Relaxed structures: LuAl3O6

In LuAl3O6, one Lu atom in 4 was replaced by In or Hg. All runs used one cell of 40 atoms, in which the atoms and the lattice relaxed.

In substituting for Lu in LuAl3O6 (R3), 1 in 4, relaxed in r2SCAN (VASP):
{"group": "R3", "cell": {"a": 9.97, "c": 13.237}, "sites": [["Al", "3a", 0, 0, 0.1514], ["Al", "3a", 0, 0, 0.6448], ["Al", "3a", 0, 0, 0.8501], ["Al", "9b", 0.002, 0.5019, 0.1534], ["Al", "9b", 0.1668, 0.8315, 0.1833], ["Al", "9b", 0.167, 0.8329, 0.9786], ["In", "3a", 0, 0, 0.3675], ["Lu", "9b", 0.0014, 0.5015, 0.3748], ["O", "9b", 0.0106, 0.3398, 0.5759], ["O", "9b", 0.0122, 0.84, 0.5782], ["O", "9b", 0.0433, 0.678, 0.0836], ["O", "9b", 0.0433, 0.1795, 0.0826], ["O", "9b", 0.1409, 0.4638, 0.0833], ["O", "9b", 0.1572, 0.034, 0.7502], ["O", "9b", 0.1585, 0.6702, 0.5766], ["O", "9b", 0.1635, 0.1554, 0.2415]]}

In substituting for Lu in LuAl3O6 (R3), 1 in 4, relaxed in PBE (VASP):
{"group": "R3", "cell": {"a": 10.07, "c": 13.408}, "sites": [["Al", "3a", 0, 0, 0.1515], ["Al", "3a", 0, 0, 0.6441], ["Al", "3a", 0, 0, 0.8499], ["Al", "9b", 0.0018, 0.5019, 0.153], ["Al", "9b", 0.1669, 0.8318, 0.1832], ["Al", "9b", 0.167, 0.3341, 0.9781], ["In", "3a", 0, 0, 0.3672], ["Lu", "9b", 0.0014, 0.5015, 0.3733], ["O", "9b", 0.0105, 0.3394, 0.5762], ["O", "9b", 0.0119, 0.8397, 0.5782], ["O", "9b", 0.0419, 0.1795, 0.0832], ["O", "9b", 0.042, 0.6783, 0.0841], ["O", "9b", 0.1412, 0.4641, 0.0836], ["O", "9b", 0.1569, 0.0326, 0.7505], ["O", "9b", 0.159, 0.6704, 0.5769], ["O", "9b", 0.1634, 0.1557, 0.242]]}

Hg substituting for Lu in LuAl3O6 (R3), 1 in 4, spin-polarized, relaxed in r2SCAN (VASP):
{"group": "R3", "cell": {"a": 9.996, "c": 13.264}, "sites": [["Al", "3a", 0, 0, 0.154], ["Al", "3a", 0, 0, 0.6446], ["Al", "3a", 0, 0, 0.8501], ["Al", "9b", 0, 0.5013, 0.1541], ["Al", "9b", 0.1663, 0.8309, 0.1834], ["Al", "9b", 0.1666, 0.8324, 0.9784], ["Hg", "3a", 0, 0, 0.3744], ["Lu", "9b", 0.1664, 0.8329, 0.7089], ["O", "9b", 0.0105, 0.3401, 0.5769], ["O", "9b", 0.0126, 0.8401, 0.578], ["O", "9b", 0.0437, 0.6769, 0.0827], ["O", "9b", 0.0441, 0.1779, 0.082], ["O", "9b", 0.1308, 0.4528, 0.084], ["O", "9b", 0.1561, 0.0326, 0.7504], ["O", "9b", 0.1593, 0.671, 0.5766], ["O", "9b", 0.1695, 0.1584, 0.2371]]}

Hg substituting for Lu in LuAl3O6 (R3), 1 in 4, spin-polarized, relaxed in PBE (VASP):
{"group": "R3", "cell": {"a": 10.095, "c": 13.435}, "sites": [["Al", "3a", 0, 0, 0.1543], ["Al", "3a", 0, 0, 0.6439], ["Al", "3a", 0, 0, 0.8498], ["Al", "9b", 0.1655, 0.8319, 0.4869], ["Al", "9b", 0.1665, 0.8311, 0.1833], ["Al", "9b", 0.1667, 0.8322, 0.978], ["Hg", "3a", 0, 0, 0.3744], ["Lu", "9b", 0.1668, 0.8329, 0.7072], ["O", "9b", 0.0104, 0.3399, 0.5772], ["O", "9b", 0.0124, 0.8398, 0.5781], ["O", "9b", 0.0423, 0.6771, 0.0831], ["O", "9b", 0.043, 0.1778, 0.0826], ["O", "9b", 0.1311, 0.4529, 0.0844], ["O", "9b", 0.1558, 0.031, 0.7508], ["O", "9b", 0.1597, 0.6713, 0.5769], ["O", "9b", 0.1694, 0.1589, 0.2374]]}
